Relaxed structures: Hf2SSe2Te

In Hf2SSe2Te, a fraction x of the Hf atoms was replaced by Ti. Every composition used one cell of 12 atoms with 4 of these sites, and the atoms and the lattice relaxed.

Hf2SSe2Te (Pm), relaxed in r2SCAN+D3(BJ) (VASP):
{"group": "Pm", "cell": {"a": 6.431, "b": 3.767, "c": 6.51, "beta": 90.77}, "sites": [["Hf", "1a", 0.0074, 0, 0.8402], ["Hf", "1b", 0.9991, 0.5, 0.3263], ["S", "1a", 0.7901, 0, 0.1638], ["Se", "1a", 0.2378, 0, 0.5038], ["Se", "1b", 0.2477, 0.5, 0.0023], ["Te", "1b", 0.718, 0.5, 0.6637]]}

Hf2SSe2Te (Pm), relaxed in rev-vdW-DF2 (VASP):
{"group": "Pm", "cell": {"a": 6.394, "b": 3.743, "c": 6.486, "beta": 90.74}, "sites": [["Hf", "1a", 0.9979, 0, 0.3259], ["Hf", "1b", 0.0082, 0.5, 0.8403], ["S", "1b", 0.7838, 0.5, 0.1635], ["Se", "1a", 0.2547, 0, 0.0031], ["Se", "1b", 0.2436, 0.5, 0.5035], ["Te", "1a", 0.7118, 0, 0.6638]]}

Hf3TiS2Se4Te2 (Cm), relaxed in rev-vdW-DF2 (VASP):
{"group": "Cm", "cell": {"a": 12.72, "b": 7.363, "c": 8.979, "beta": 134.45}, "sites": [["Hf", "2a", 0.3355, 0, 0.6746], ["Hf", "4b", 0.0837, 0.2487, 0.1578], ["S", "4b", 0.3088, 0.2566, 0.8328], ["Se", "2a", 0.1232, 0, 0.9901], ["Se", "2a", 0.1275, 0.5, 0.9955], ["Se", "4b", 0.3712, 0.2569, 0.5012], ["Te", "2a", 0.0208, 0, 0.3356], ["Te", "2a", 0.0303, 0.5, 0.3471], ["Ti", "2a", 0.3354, 0.5, 0.6734]]}

HfTiSSe2Te (Pm), relaxed in rev-vdW-DF2 (VASP):
{"group": "Pm", "cell": {"a": 6.326, "b": 3.62, "c": 6.341, "beta": 90.69}, "sites": [["Hf", "1a", 0.9991, 0, 0.3222], ["S", "1b", 0.7786, 0.5, 0.155], ["Se", "1a", 0.2524, 0, 0.9943], ["Se", "1b", 0.2455, 0.5, 0.5145], ["Te", "1a", 0.7146, 0, 0.6724], ["Ti", "1b", 0.0099, 0.5, 0.8416]]}

HfTi3S2Se4Te2 (Cm), relaxed in rev-vdW-DF2 (VASP):
{"group": "Cm", "cell": {"a": 12.475, "b": 7.116, "c": 8.833, "beta": 134.57}, "sites": [["Hf", "2a", 0.166, 0, 0.9892], ["S", "2a", 0.4401, 0.5, 0.2148], ["S", "2a", 0.4455, 0, 0.2183], ["Se", "2a", 0.3738, 0.5, 0.7552], ["Se", "2a", 0.385, 0, 0.7647], ["Se", "4b", 0.1238, 0.2571, 0.7406], ["Te", "4b", 0.225, 0.2552, 0.2911], ["Ti", "2a", 0.1682, 0.5, 0.9914], ["Ti", "4b", 0.412, 0.2511, 0.0016]]}

Ti2SSe2Te (Pm), relaxed in r2SCAN+D3(BJ) (VASP):
{"group": "Pm", "cell": {"a": 6.178, "b": 3.522, "c": 6.288, "beta": 90.42}, "sites": [["S", "1a", 0.8353, 0, 0.2134], ["Se", "1a", 0.4957, 0, 0.7639], ["Se", "1b", 0.998, 0.5, 0.7486], ["Te", "1b", 0.3367, 0.5, 0.2835], ["Ti", "1a", 0.1559, 0, 0.9906], ["Ti", "1b", 0.6784, 0.5, 0]]}

Ti2SSe2Te (Pm), relaxed in rev-vdW-DF2 (VASP):
{"group": "Pm", "cell": {"a": 6.146, "b": 3.502, "c": 6.243, "beta": 90.43}, "sites": [["S", "1b", 0.8354, 0.5, 0.2193], ["Se", "1a", 0.9976, 0, 0.742], ["Se", "1b", 0.4955, 0.5, 0.7584], ["Te", "1a", 0.3368, 0, 0.2892], ["Ti", "1a", 0.6792, 0, 0.0005], ["Ti", "1b", 0.1554, 0.5, 0.9906]]}
